Relaxed structures: NaZrPO5

In NaZrPO5, every Zr atom was replaced by Ti, Sn or Hf. Each began in the structure of NaZrPO5, and the atoms and the lattice relaxed within its symmetry.

NaZrPO5 (C2/c), relaxed in HSE06 (VASP):
{"group": "C2/c", "cell": {"a": 7.039, "b": 8.714, "c": 7.486, "beta": 115.68}, "sites": [["Na", "4e", 0, 0.3302, 0.25], ["O", "4e", 0, 0.0779, 0.25], ["O", "8f", 0.0775, 0.226, 0.6267], ["O", "8f", 0.1769, 0.4337, 0.8872], ["P", "4e", 0, 0.3274, 0.75], ["Zr", "4a", 0, 0, 0]]}

NaTiPO5 (C2/c), relaxed in PBEsol (GPAW):
{"group": "C2/c", "cell": {"a": 6.629, "b": 8.545, "c": 7.05, "beta": 114.86}, "sites": [["Na", "4e", 0, 0.3281, 0.25], ["O", "4e", 0, 0.0661, 0.25], ["O", "8f", 0.0932, 0.2171, 0.6226], ["O", "8f", 0.1837, 0.4303, 0.9025], ["P", "4e", 0, 0.3203, 0.75], ["Ti", "4a", 0, 0, 0]]}

NaTiPO5 (C2/c), relaxed in r2SCAN (VASP):
{"group": "C2/c", "cell": {"a": 6.606, "b": 8.511, "c": 7.026, "beta": 114.81}, "sites": [["Na", "4e", 0, 0.3285, 0.25], ["O", "4e", 0, 0.0676, 0.25], ["O", "8f", 0.0928, 0.2182, 0.6243], ["O", "8f", 0.182, 0.4301, 0.9015], ["P", "4e", 0, 0.3212, 0.75], ["Ti", "4a", 0, 0, 0]]}

NaSnPO5 (C2/c), relaxed in PBEsol (GPAW):
{"group": "C2/c", "cell": {"a": 6.796, "b": 8.754, "c": 7.145, "beta": 114.76}, "sites": [["Na", "4e", 0, 0.3376, 0.75], ["O", "4e", 0, 0.087, 0.75], ["O", "8f", 0.1032, 0.2181, 0.1348], ["O", "8f", 0.1735, 0.4272, 0.4077], ["P", "4e", 0, 0.3198, 0.25], ["Sn", "4a", 0, 0, 0]]}

NaSnPO5 (C2/c), relaxed in r2SCAN (VASP):
{"group": "C2/c", "cell": {"a": 6.771, "b": 8.709, "c": 7.152, "beta": 114.77}, "sites": [["Na", "4e", 0, 0.3373, 0.75], ["O", "4e", 0, 0.0865, 0.75], ["O", "8f", 0.1012, 0.2192, 0.1358], ["O", "8f", 0.1726, 0.4273, 0.4051], ["P", "4e", 0, 0.3208, 0.25], ["Sn", "4a", 0, 0, 0]]}

NaHfPO5 (C2/c), relaxed in PBEsol (GPAW) (doubtful: two programs disagree under PBEsol):
{"group": "C2/c", "cell": {"a": 6.936, "b": 8.719, "c": 7.467, "beta": 115.48}, "sites": [["Hf", "4a", 0, 0, 0], ["Na", "4e", 0, 0.3313, 0.75], ["O", "4e", 0, 0.0797, 0.75], ["O", "8f", 0.0877, 0.2219, 0.13], ["O", "8f", 0.1774, 0.4318, 0.3948], ["P", "4e", 0, 0.3239, 0.25]]}

NaHfPO5 (C2/c), relaxed in r2SCAN (VASP) (doubtful: two programs disagree under PBEsol):
{"group": "C2/c", "cell": {"a": 6.887, "b": 8.671, "c": 7.409, "beta": 115.38}, "sites": [["Hf", "4a", 0, 0, 0], ["Na", "4e", 0, 0.3311, 0.25], ["O", "4e", 0, 0.0793, 0.25], ["O", "8f", 0.0869, 0.2225, 0.6306], ["O", "8f", 0.1766, 0.4315, 0.8939], ["P", "4e", 0, 0.3245, 0.75]]}

NaTiPO5 (C2/c), held on the lattice of NaZrPO5, relaxed in HSE06 (VASP):
{"group": "C2/c", "cell": {"a": 7.039, "b": 8.715, "c": 7.486, "beta": 115.68}, "sites": [["Na", "4e", 0, 0.3221, 0.75], ["O", "4e", 0, 0.053, 0.75], ["O", "8f", 0.0607, 0.2202, 0.1125], ["O", "8f", 0.1856, 0.431, 0.3741], ["P", "4e", 0, 0.3234, 0.25], ["Ti", "4a", 0, 0, 0]]}

NaTiPO5 (C2/c), held on the lattice of NaZrPO5, relaxed in PBEsol (GPAW):
{"group": "C2/c", "cell": {"a": 6.948, "b": 8.754, "c": 7.457, "beta": 115.23}, "sites": [["Na", "4e", 0, 0.3218, 0.75], ["O", "4e", 0, 0.0537, 0.75], ["O", "8f", 0.0692, 0.219, 0.114], ["O", "8f", 0.1865, 0.431, 0.3806], ["P", "4e", 0, 0.3221, 0.25], ["Ti", "4a", 0, 0, 0]]}

NaTiPO5 (C2/c), held on the lattice of NaZrPO5, relaxed in r2SCAN (VASP):
{"group": "C2/c", "cell": {"a": 6.936, "b": 8.739, "c": 7.464, "beta": 115.17}, "sites": [["Na", "4e", 0, 0.3235, 0.25], ["O", "4e", 0, 0.0553, 0.25], ["O", "8f", 0.0693, 0.2198, 0.6162], ["O", "8f", 0.1847, 0.4299, 0.8797], ["P", "4e", 0, 0.3223, 0.75], ["Ti", "4a", 0, 0, 0]]}
